Relaxed structures: Hf3Zr2N5

Films of Hf3Zr2N5 with (100) faces were cut to different thicknesses. Each has the bulk's composition, and bare surfaces. Indices refer to the conventional cell of the ordered crystal (C2/m). On the cubic axes of the simpler crystal in which Zr and Hf aren't told apart, (100) is of the type {211}. The in-plane lattice was held at the bulk's, and all atoms relaxed.

The (100) surface of Hf3Zr2N5 (C2/m), 4.7 Å film, relaxed in PBE (Quantum ESPRESSO):
10
Lattice="7.9205 0 0 0 3.221 0 0 0 16.7212" pbc="T T F"
N 3.956 1.611 6.657
Hf 0.006 1.611 6.788
Zr 5.099 0 7.111
N 1.212 0 7.562
Hf 2.639 1.611 8.361
N 6.599 1.611 8.361
N 4.065 0 9.159
Zr 0.178 0 9.61
Hf 5.271 1.611 9.933
N 1.322 1.611 10.065

The (100) surface of Hf3Zr2N5 (C2/m), 9.3 Å film, relaxed in PBE (Quantum ESPRESSO):
20
Lattice="7.9205 0 0 0 3.221 0 0 0 21.3714" pbc="T T F"
Hf 0.015 1.611 6.728
N 4.026 1.611 6.732
Zr 5.154 0 7.249
N 1.279 0 7.442
Hf 2.628 1.611 8.27
N 6.602 1.611 8.352
N 3.973 0 9.297
Zr 7.916 0 9.382
N 1.438 1.611 10.208
Hf 5.31 1.611 10.169
Hf 2.605 0 11.203
N 6.477 0 11.164
Zr 0 1.611 11.99
N 3.943 1.611 12.075
N 1.314 0 13.019
Hf 5.288 0 13.102
N 6.637 1.611 13.929
Zr 2.761 1.611 14.122
N 3.89 0 14.639
Hf 7.901 0 14.643

The (100) surface of Hf3Zr2N5 (C2/m), 14.0 Å film, relaxed in PBE (Quantum ESPRESSO):
30
Lattice="7.9205 0 0 0 3.221 0 0 0 26.0216" pbc="T T F"
Hf 0.006 1.611 6.719
N 4.017 1.611 6.724
Zr 5.143 0 7.249
N 1.276 0 7.444
Hf 2.614 1.611 8.257
N 6.608 1.611 8.34
N 3.972 0 9.288
Zr 7.91 0 9.387
N 1.424 1.611 10.212
Hf 5.317 1.611 10.152
Hf 2.621 0 11.179
N 6.498 0 11.176
N 3.984 1.611 12.038
Zr 7.92 1.611 12.041
N 1.317 0 13.011
Hf 5.277 0 13.011
Zr 2.635 1.611 13.981
N 6.57 1.611 13.983
Hf 0.013 0 14.842
N 4.056 0 14.846
N 1.21 1.611 15.809
Hf 5.237 1.611 15.869
Zr 2.644 0 16.635
N 6.583 0 16.734
N 3.947 1.611 17.681
Hf 0.02 1.611 17.765
N 1.357 0 18.577
Zr 5.411 0 18.773
Hf 2.628 1.611 19.303
N 6.537 1.611 19.298

The (100) surface of Hf3Zr2N5 (C2/m), 18.6 Å film, relaxed in PBE (Quantum ESPRESSO):
40
Lattice="7.9205 0 0 0 3.221 0 0 0 30.6718" pbc="T T F"
N 4.011 1.611 6.717
Hf 7.917 1.611 6.712
Zr 5.135 0 7.246
N 1.274 0 7.437
Hf 2.607 1.611 8.249
N 6.6 1.611 8.335
N 3.962 0 9.281
Zr 7.902 0 9.377
Hf 5.316 1.611 10.145
N 1.415 1.611 10.211
Hf 2.622 0 11.173
N 6.492 0 11.171
N 3.971 1.611 12.035
Zr 7.909 1.611 12.042
N 1.33 0 12.995
Hf 5.266 0 13.001
Zr 2.628 1.611 13.992
N 6.568 1.611 13.971
Hf 0.019 0 14.829
N 4.041 0 14.855
N 1.231 1.611 15.817
Hf 5.253 1.611 15.842
Zr 2.645 0 16.68
N 6.625 0 16.701
Hf 0.006 1.611 17.671
N 3.943 1.611 17.677
N 1.301 0 18.637
Zr 5.284 0 18.629
Hf 2.651 1.611 19.498
N 6.701 1.611 19.5
N 3.858 0 20.461
Hf 7.877 0 20.527
Zr 5.291 1.611 21.295
N 1.311 1.611 21.39
N 6.593 0 22.337
Hf 2.666 0 22.423
N 3.998 1.611 23.235
Zr 0.137 1.611 23.425
N 1.261 0 23.954
Hf 5.276 0 23.96
